Relaxed structures: Sr4Au2N

One point defect at a time was put into Sr4Au2N: N vacancy; Au-on-Sr antisite (14-fold site); Sr vacancy (10-fold site). The perfect cell has 35 atoms. Its lattice was held, and the atoms relaxed.

A neutral N vacancy in Sr4Au2N (I4/mmm), 35-atom cell, relaxed in r2SCAN:
{"group": "I4/m", "cell": {"a": 11.42, "c": 15.825}, "sites": [["Au", "4e", 0, 0, 0.3756], ["Au", "16i", 0.0954, 0.2899, 0.1326], ["N", "8h", 0.1031, 0.3019, 0.5], ["Sr", "4c", 0, 0.5, 0], ["Sr", "4e", 0, 0, 0.1889], ["Sr", "8h", 0.0997, 0.7971, 0.5], ["Sr", "8h", 0.1035, 0.7932, 0], ["Sr", "16i", 0.102, 0.3023, 0.3326]]}

A neutral N vacancy in Sr4Au2N (I4/mmm), 35-atom cell, relaxed in PBEsol:
{"group": "I4/m", "cell": {"a": 11.294, "c": 15.664}, "sites": [["Au", "4e", 0, 0, 0.376], ["Au", "16i", 0.0953, 0.2897, 0.1325], ["N", "8h", 0.1039, 0.3021, 0.5], ["Sr", "4c", 0, 0.5, 0], ["Sr", "4e", 0, 0, 0.1888], ["Sr", "8h", 0.0996, 0.7967, 0.5], ["Sr", "8h", 0.1031, 0.7941, 0], ["Sr", "16i", 0.1027, 0.3024, 0.3325]]}

A neutral Au-on-Sr antisite (14-fold site) in Sr4Au2N (I4/mmm), 35-atom cell, relaxed in r2SCAN:
{"group": "C2/m", "cell": {"a": 16.15, "b": 15.825, "c": 11.42, "beta": 135.0}, "sites": [["Au", "2d", 0, 0.5, 0.5], ["Au", "4g", 0, 0.128, 0], ["Au", "8j", 0.1104, 0.3588, 0.8248], ["Au", "8j", 0.2068, 0.1332, 0.5939], ["N", "2b", 0, 0.5, 0], ["N", "4i", 0.0934, 0, 0.7967], ["N", "4i", 0.1731, 0.5, 0.5865], ["Sr", "2c", 0, 0, 0.5], ["Sr", "4g", 0, 0.332, 0], ["Sr", "4i", 0.0767, 0.5, 0.289], ["Sr", "4i", 0.1139, 0, 0.3057], ["Sr", "4i", 0.2075, 0.5, 0.1255], ["Sr", "4i", 0.2179, 0, 0.1102], ["Sr", "8j", 0.0956, 0.1619, 0.8078], ["Sr", "8j", 0.1685, 0.3359, 0.5825]]}

A neutral Au-on-Sr antisite (14-fold site) in Sr4Au2N (I4/mmm), 35-atom cell, relaxed in PBEsol:
{"group": "C2/m", "cell": {"a": 15.973, "b": 15.664, "c": 11.294, "beta": 135.0}, "sites": [["Au", "2d", 0, 0.5, 0.5], ["Au", "4g", 0, 0.1276, 0], ["Au", "8j", 0.1087, 0.3601, 0.8196], ["Au", "8j", 0.2067, 0.1327, 0.5947], ["N", "2b", 0, 0.5, 0], ["N", "4i", 0.0929, 0, 0.7966], ["N", "4i", 0.1727, 0.5, 0.5863], ["Sr", "2c", 0, 0, 0.5], ["Sr", "4g", 0, 0.3319, 0], ["Sr", "4i", 0.0775, 0.5, 0.2894], ["Sr", "4i", 0.1147, 0, 0.3064], ["Sr", "4i", 0.2075, 0.5, 0.124], ["Sr", "4i", 0.2168, 0, 0.1095], ["Sr", "8j", 0.0957, 0.1624, 0.8082], ["Sr", "8j", 0.168, 0.3358, 0.5827]]}

A neutral Sr vacancy (10-fold site) in Sr4Au2N (I4/mmm), 35-atom cell, relaxed in r2SCAN:
{"group": "I4", "cell": {"a": 11.42, "c": 15.825}, "sites": [["Au", "2a", 0, 0, 0.5604], ["Au", "2a", 0, 0, 0.8297], ["Au", "8c", 0.0994, 0.298, 0.0678], ["Au", "8c", 0.1141, 0.3226, 0.334], ["N", "2a", 0, 0, 0.1821], ["N", "8c", 0.1037, 0.3011, 0.6972], ["Sr", "2a", 0, 0, 0.0323], ["Sr", "4b", 0, 0.5, 0.2003], ["Sr", "8c", 0.0932, 0.2881, 0.8648], ["Sr", "8c", 0.0959, 0.8067, 0.2155], ["Sr", "8c", 0.0991, 0.8005, 0.6926], ["Sr", "8c", 0.1103, 0.312, 0.5353]]}

A neutral Sr vacancy (10-fold site) in Sr4Au2N (I4/mmm), 35-atom cell, relaxed in PBEsol:
{"group": "I4", "cell": {"a": 11.294, "c": 15.664}, "sites": [["Au", "2a", 0, 0, 0.5606], ["Au", "2a", 0, 0, 0.8291], ["Au", "8c", 0.0982, 0.2956, 0.0688], ["Au", "8c", 0.1146, 0.3243, 0.3337], ["N", "2a", 0, 0, 0.1818], ["N", "8c", 0.1049, 0.3012, 0.6968], ["Sr", "2a", 0, 0, 0.0322], ["Sr", "4b", 0, 0.5, 0.1994], ["Sr", "8c", 0.0938, 0.2877, 0.8649], ["Sr", "8c", 0.0959, 0.8069, 0.2168], ["Sr", "8c", 0.0982, 0.8003, 0.6919], ["Sr", "8c", 0.1127, 0.3112, 0.5349]]}
